Crystal record: Cs2PtI3Cl (Amm2)

This crystal was derived from Cs2PtCl4 (Cmcm) by replacing 75% of the Cl by I in an ordered pattern.

Method
Structure relaxed by PBEsol in our DFT code. Also run on that structure: the hybrid HSE06@PBE (GPAW). Relaxed separately: the machine-learned potential PET-OMat-S.

Computing times, on virtual CPUs of a shared Intel Xeon (Granite Rapids) server
Method | k-points | One run
PBEsol (our DFT code) | 4×4×6 | 2.4 min on 1 CPU
HSE06@PBE (GPAW) | 2×2×3 | not given
PET-OMat-S | n/a | under 1 s on 1 CPU
One run is the wall time to compute the 7-atom cell from scratch, at fixed geometry with those k-points, plus any analysis of its bands, orbitals and charges, which differs between methods.

Spin-orbit coupling is left out of the properties listed below, though the crystal holds I and Pt.

Structure
Orthorhombic, Amm2 (No. 38), with a = 5.006 Å, b = 10.636 Å, c = 11.720 Å
I 4d (0, 0.2450, 0.0040), 2a (0, 0, 0.7838)
Cl 2a (0, 0, 0.2032)
Cs 4e (1/2, 0.2268, 0.2506)
Pt 2a (0, 0, 0.0036)

Cs has 2 Cl at 3.52 and 6 I at 3.83 to 3.90 Å; Pt has 1 Cl at 2.34 and 3 I at 2.58 to 2.61 Å.

Properties
Band gap (eV): PBEsol gives 1.46, HSE06@PBE gives 2.56
Volume per atom (Å³): PBEsol gives 44.58, PET-OMat-S gives 49.53
Mean static permittivity: PBEsol gives 5.7
Bulk modulus (GPa): PBEsol gives 9, PET-OMat-S gives 7
Harmonic-mean electron mass (m_e): PBEsol gives 0.659
Harmonic-mean hole mass (m_e): PBEsol gives 2.30
Mean electronic permittivity: PBEsol gives 3.34
Shear modulus (GPa): PBEsol gives 5, PET-OMat-S gives 4
Debye temperature from elasticity (K): PBEsol gives 99, PET-OMat-S gives 89

In PBEsol the gap is direct; the valence edge is mainly I p and Pt d; the conduction edge is mainly I p and Pt d.

Stability
At 0 K, PBEsol finds no imaginary vibration at the zone centre. Its PBEsol energy of mixing from Cs2PtCl4 and Cs2PtI4 in the P4/mmm structure is +5 meV/atom.